Mg2CdTe2Se (Cmc21)

This crystal was modelled from CdTe (P63mc) by replacing 66.7% of the Cd by Hg in an ordered pattern, then replacing Hg by Mg, then replacing 33.3% of the Te by Se in an ordered pattern.

How was it computed?
r2SCAN: meta-GGA DFT (our DFT code), gave the structure
HSE06: hybrid DFT (our DFT code), at the r2SCAN geometry
PBEsol: plane-wave DFT (our DFT code), relaxed for itself

Computing times, on virtual CPUs of a shared AMD EPYC server
Method | k-points | One run
r2SCAN (our DFT code) | 4×4×4 | 2.2 min on 1 CPU
PBEsol (our DFT code) | 4×4×4 | 86 s on 1 CPU
mTASK (VASP) | 4×4×4 | not given
HSE06 (our DFT code) | 2×2×2 | 71 s on 1 CPU
DD-r2SCANH (VASP) | 2×2×2 | not given
One run is the wall time to compute the 12-atom cell from scratch, at fixed geometry with those k-points, plus any analysis of its bands, orbitals and charges, which differs between methods. One run of DD-r2SCANH (VASP) leaves out the run for its permittivity.

Spin-orbit coupling is left out of the properties listed below, though the crystal holds Te.

Where are the atoms?
Orthorhombic, Cmc21 (No. 36), with a = 13.445 Å, b = 7.759 Å, c = 7.318 Å
Mg 8b (0.3424, 0.176, 0.491)
Cd 4a (0, 0.156, 0.515)
Te 8b (0.1668, 0.334, 0.372)
Se 4a (0, 0.166, 0.882)

What does the calculation predict?
Property | Method and value
Band gap (eV) | r2SCAN gives 2.40, HSE06 gives 2.69, PBEsol gives 1.75
Formation energy (eV/atom) | r2SCAN gives −0.990, PBEsol gives −0.768
Volume per atom (Å³) | r2SCAN gives 31.81, PBEsol gives 31.26
Mean static permittivity | r2SCAN gives 8.1, PBEsol gives 8.8
Bulk modulus (GPa) | PBEsol gives 41
Harmonic-mean electron mass (m_e) | r2SCAN gives 0.185, PBEsol gives 0.148

In r2SCAN the gap is direct in this ordered cell; the valence edge is mainly Te p and Se p; the conduction edge is mainly Mg s and Cd s. mTASK in the program VASP disagrees on the band gap, giving 3.94 eV.

What is known of its stability?
At 0 K, r2SCAN finds no imaginary vibration at the zone centre. Its r2SCAN energy of mixing from Mg2CdTe3 and Mg2CdSe3 in the Cmc21 structure is +18 meV/atom.